Relaxed structures: CdHg2Zn2Se5

In CdHg2Zn2Se5, every Se atom was replaced by S or Te. Each began in the structure of CdHg2Zn2Se5, and the atoms and the lattice relaxed within its symmetry.

CdHg2Zn2Se5 (R3m), relaxed in r2SCAN (VASP):
{"group": "R3m", "cell": {"a": 4.209, "c": 104.178}, "sites": [["Cd", "3a", 0, 0, 0.0015], ["Cd", "3a", 0, 0, 0.5978], ["Hg", "3a", 0, 0, 0.1992], ["Hg", "3a", 0, 0, 0.3], ["Hg", "3a", 0, 0, 0.7038], ["Hg", "3a", 0, 0, 0.8], ["Se", "3a", 0, 0, 0.0269], ["Se", "3a", 0, 0, 0.1232], ["Se", "3a", 0, 0, 0.2246], ["Se", "3a", 0, 0, 0.3253], ["Se", "3a", 0, 0, 0.4263], ["Se", "3a", 0, 0, 0.5224], ["Se", "3a", 0, 0, 0.6231], ["Se", "3a", 0, 0, 0.7292], ["Se", "3a", 0, 0, 0.8255], ["Se", "3a", 0, 0, 0.9216], ["Zn", "3a", 0, 0, 0.0998], ["Zn", "3a", 0, 0, 0.4027], ["Zn", "3a", 0, 0, 0.4989], ["Zn", "3a", 0, 0, 0.8981]]}

CdHg2Zn2Se5 (R3m), relaxed in PBEsol (VASP):
{"group": "R3m", "cell": {"a": 4.187, "c": 103.316}, "sites": [["Cd", "3a", 0, 0, 0.0015], ["Cd", "3a", 0, 0, 0.5978], ["Hg", "3a", 0, 0, 0.1991], ["Hg", "3a", 0, 0, 0.2999], ["Hg", "3a", 0, 0, 0.7037], ["Hg", "3a", 0, 0, 0.8], ["Se", "3a", 0, 0, 0.0269], ["Se", "3a", 0, 0, 0.1233], ["Se", "3a", 0, 0, 0.2246], ["Se", "3a", 0, 0, 0.3253], ["Se", "3a", 0, 0, 0.4263], ["Se", "3a", 0, 0, 0.5224], ["Se", "3a", 0, 0, 0.6232], ["Se", "3a", 0, 0, 0.7292], ["Se", "3a", 0, 0, 0.8255], ["Se", "3a", 0, 0, 0.9217], ["Zn", "3a", 0, 0, 0.0998], ["Zn", "3a", 0, 0, 0.4027], ["Zn", "3a", 0, 0, 0.4989], ["Zn", "3a", 0, 0, 0.898]]}

CdHg2Zn2S5 (R3m), relaxed in r2SCAN (VASP):
{"group": "R3m", "cell": {"a": 4.013, "c": 99.942}, "sites": [["Cd", "3a", 0, 0, 0.0018], ["Cd", "3a", 0, 0, 0.5977], ["Hg", "3a", 0, 0, 0.1992], ["Hg", "3a", 0, 0, 0.3001], ["Hg", "3a", 0, 0, 0.7042], ["Hg", "3a", 0, 0, 0.8001], ["S", "3a", 0, 0, 0.027], ["S", "3a", 0, 0, 0.123], ["S", "3a", 0, 0, 0.2245], ["S", "3a", 0, 0, 0.3253], ["S", "3a", 0, 0, 0.4263], ["S", "3a", 0, 0, 0.522], ["S", "3a", 0, 0, 0.6229], ["S", "3a", 0, 0, 0.7296], ["S", "3a", 0, 0, 0.8254], ["S", "3a", 0, 0, 0.9212], ["Zn", "3a", 0, 0, 0.0998], ["Zn", "3a", 0, 0, 0.403], ["Zn", "3a", 0, 0, 0.4988], ["Zn", "3a", 0, 0, 0.898]]}

CdHg2Zn2S5 (R3m), relaxed in PBEsol (VASP):
{"group": "R3m", "cell": {"a": 3.989, "c": 99.041}, "sites": [["Cd", "3a", 0, 0, 0.4023], ["Cd", "3a", 0, 0, 0.9983], ["Hg", "3a", 0, 0, 0.1999], ["Hg", "3a", 0, 0, 0.2959], ["Hg", "3a", 0, 0, 0.7], ["Hg", "3a", 0, 0, 0.8008], ["S", "3a", 0, 0, 0.0787], ["S", "3a", 0, 0, 0.1745], ["S", "3a", 0, 0, 0.2705], ["S", "3a", 0, 0, 0.3771], ["S", "3a", 0, 0, 0.4778], ["S", "3a", 0, 0, 0.5736], ["S", "3a", 0, 0, 0.6747], ["S", "3a", 0, 0, 0.7754], ["S", "3a", 0, 0, 0.8769], ["S", "3a", 0, 0, 0.9731], ["Zn", "3a", 0, 0, 0.102], ["Zn", "3a", 0, 0, 0.5011], ["Zn", "3a", 0, 0, 0.5971], ["Zn", "3a", 0, 0, 0.9001]]}

CdHg2Zn2Te5 (R3m), relaxed in r2SCAN (VASP):
{"group": "R3m", "cell": {"a": 4.514, "c": 110.977}, "sites": [["Cd", "3a", 0, 0, 0.4018], ["Cd", "3a", 0, 0, 0.9987], ["Hg", "3a", 0, 0, 0.2001], ["Hg", "3a", 0, 0, 0.2969], ["Hg", "3a", 0, 0, 0.7001], ["Hg", "3a", 0, 0, 0.8009], ["Te", "3a", 0, 0, 0.0779], ["Te", "3a", 0, 0, 0.1746], ["Te", "3a", 0, 0, 0.2715], ["Te", "3a", 0, 0, 0.3764], ["Te", "3a", 0, 0, 0.4772], ["Te", "3a", 0, 0, 0.5738], ["Te", "3a", 0, 0, 0.6747], ["Te", "3a", 0, 0, 0.7754], ["Te", "3a", 0, 0, 0.8763], ["Te", "3a", 0, 0, 0.9732], ["Zn", "3a", 0, 0, 0.1018], ["Zn", "3a", 0, 0, 0.501], ["Zn", "3a", 0, 0, 0.5977], ["Zn", "3a", 0, 0, 0.9001]]}

CdHg2Zn2Te5 (R3m), relaxed in PBEsol (VASP):
{"group": "R3m", "cell": {"a": 4.481, "c": 109.877}, "sites": [["Cd", "3a", 0, 0, 0.0013], ["Cd", "3a", 0, 0, 0.5982], ["Hg", "3a", 0, 0, 0.1991], ["Hg", "3a", 0, 0, 0.2999], ["Hg", "3a", 0, 0, 0.703], ["Hg", "3a", 0, 0, 0.7999], ["Te", "3a", 0, 0, 0.0268], ["Te", "3a", 0, 0, 0.1238], ["Te", "3a", 0, 0, 0.2246], ["Te", "3a", 0, 0, 0.3253], ["Te", "3a", 0, 0, 0.4262], ["Te", "3a", 0, 0, 0.5229], ["Te", "3a", 0, 0, 0.6236], ["Te", "3a", 0, 0, 0.7285], ["Te", "3a", 0, 0, 0.8254], ["Te", "3a", 0, 0, 0.9222], ["Zn", "3a", 0, 0, 0.0999], ["Zn", "3a", 0, 0, 0.4022], ["Zn", "3a", 0, 0, 0.499], ["Zn", "3a", 0, 0, 0.8982]]}

CdHg2Zn2S5 (R3m), held on the lattice of CdHg2Zn2Se5, relaxed in r2SCAN (VASP):
{"group": "R3m", "cell": {"a": 4.209, "c": 104.172}, "sites": [["Cd", "3a", 0, 0, 0.0014], ["Cd", "3a", 0, 0, 0.5976], ["Hg", "3a", 0, 0, 0.199], ["Hg", "3a", 0, 0, 0.2998], ["Hg", "3a", 0, 0, 0.7036], ["Hg", "3a", 0, 0, 0.7999], ["S", "3a", 0, 0, 0.0268], ["S", "3a", 0, 0, 0.1233], ["S", "3a", 0, 0, 0.2245], ["S", "3a", 0, 0, 0.3253], ["S", "3a", 0, 0, 0.4263], ["S", "3a", 0, 0, 0.5224], ["S", "3a", 0, 0, 0.623], ["S", "3a", 0, 0, 0.7292], ["S", "3a", 0, 0, 0.8255], ["S", "3a", 0, 0, 0.9215], ["Zn", "3a", 0, 0, 0.1002], ["Zn", "3a", 0, 0, 0.4032], ["Zn", "3a", 0, 0, 0.4993], ["Zn", "3a", 0, 0, 0.8984]]}

CdHg2Zn2S5 (R3m), held on the lattice of CdHg2Zn2Se5, relaxed in PBEsol (VASP):
{"group": "R3m", "cell": {"a": 4.187, "c": 103.316}, "sites": [["Cd", "3a", 0, 0, 0.0013], ["Cd", "3a", 0, 0, 0.5977], ["Hg", "3a", 0, 0, 0.199], ["Hg", "3a", 0, 0, 0.2997], ["Hg", "3a", 0, 0, 0.7034], ["Hg", "3a", 0, 0, 0.7998], ["S", "3a", 0, 0, 0.0268], ["S", "3a", 0, 0, 0.1234], ["S", "3a", 0, 0, 0.2246], ["S", "3a", 0, 0, 0.3253], ["S", "3a", 0, 0, 0.4263], ["S", "3a", 0, 0, 0.5225], ["S", "3a", 0, 0, 0.6232], ["S", "3a", 0, 0, 0.729], ["S", "3a", 0, 0, 0.8254], ["S", "3a", 0, 0, 0.9217], ["Zn", "3a", 0, 0, 0.1002], ["Zn", "3a", 0, 0, 0.403], ["Zn", "3a", 0, 0, 0.4993], ["Zn", "3a", 0, 0, 0.8985]]}
